Relaxed structures: PtCu3

In PtCu3, one Pt atom in 8 was replaced by Be, Ca or Er. All runs used one cell of 32 atoms, in which the atoms and the lattice relaxed.

Be substituting for Pt in PtCu3 (Pm-3m), 1 in 8, relaxed in PBEsol:
{"group": "Pm-3m", "cell": {"a": 7.296}, "sites": [["Be", "1a", 0, 0, 0], ["Cu", "12i", 0, 0.2442, 0.2442], ["Cu", "12j", 0.2495, 0.2495, 0.5], ["Pt", "1b", 0.5, 0.5, 0.5], ["Pt", "3c", 0, 0.5, 0.5], ["Pt", "3d", 0, 0, 0.5]]}

Ca substituting for Pt in PtCu3 (Pm-3m), 1 in 8, relaxed in PBEsol:
{"group": "Pm-3m", "cell": {"a": 7.39}, "sites": [["Ca", "1a", 0, 0, 0], ["Cu", "12i", 0, 0.2572, 0.2572], ["Cu", "12j", 0.2509, 0.2509, 0.5], ["Pt", "1b", 0.5, 0.5, 0.5], ["Pt", "3c", 0, 0.5, 0.5], ["Pt", "3d", 0, 0, 0.5]]}

Er substituting for Pt in PtCu3 (Pm-3m), 1 in 8, spin-polarized, relaxed in PBEsol:
{"group": "Pm-3m", "cell": {"a": 7.394}, "sites": [["Cu", "12i", 0, 0.2572, 0.2572], ["Cu", "12j", 0.2511, 0.2511, 0.5], ["Er", "1a", 0, 0, 0], ["Pt", "1b", 0.5, 0.5, 0.5], ["Pt", "3c", 0, 0.5, 0.5], ["Pt", "3d", 0, 0, 0.5]]}
